Monoclinic PtCo7Ge7Si from first principles

This crystal was derived from PtNi7Ge7Si (Cm; itself made from NiGe by substitution) by replacing Ni by Co.

Method
The DFT code relaxed the cell in PBEsol, with the DFT code's soft PAW datasets, plane waves to 420 eV, Gaussian smearing of 0.1 eV. A copy was also relaxed with the machine-learned potential MACE-MPA-0 and r2SCAN.

Computing times, on virtual CPUs of a shared Intel Xeon (Granite Rapids) server
Method | k-points | One run
PBEsol | 5×5×6 | 2.1 min on 4 CPUs
r2SCAN | 5×5×6 | 2.1 min on 6 CPUs
MACE-MPA-0 | n/a | under 1 s on 1 CPU
One run is the wall time to compute the 16-atom cell from scratch, at fixed geometry with those k-points, plus any analysis of its bands, orbitals and charges, which differs between methods.

The density of states is a broadened average over interpolated bands, and can be 20% or more from the value at the Fermi level itself. The properties listed below are for a state with no moment on Co.

Structure
The crystal is monoclinic (Cm). Its primitive cell in extended XYZ format, in Å:
16
Lattice="3.5164 -5.8657 -0.0164 6.8305 -0.339 -0.0164 -0.0202 0.0121 5.3366" pbc="T T T"
Si 8.679 -5.204 1.614
Co 5.379 -3.225 2.603
Co 6.734 -5.813 2.647
Co 4.86 -2.914 5.3
Co 3.759 -0.198 0.044
Co 8.3 -3.202 2.647
Co 10.071 -6.039 -0.015
Co 1.946 -3.223 0.044
Ge 3.38 -3.851 3.724
Ge 6.767 -4.058 4.221
Ge 5.325 -5 0.955
Ge 3.448 -2.068 1.589
Ge 4.989 -1.167 3.724
Ge 1.792 -1.075 4.376
Ge 6.919 -2.342 0.955
Pt 0.286 -0.172 2.664

Properties
Method | Formation energy (eV/atom) | Volume per atom (Å³) | Bulk modulus (GPa) | Density of states within 0.4 eV of E_F (states/eV per atom)
PBEsol | −0.347 | 12.97 | n/a | 0.58
MACE-MPA-0 | −0.296 | 13.53 | 153 | n/a
r2SCAN | −0.152 | 13.13 | n/a | 0.51

It has no band gap in PBEsol, and the states at the Fermi level are mainly Co d.

Stability
At 0 K, MACE-MPA-0 finds no imaginary vibration in a supercell of 32 atoms.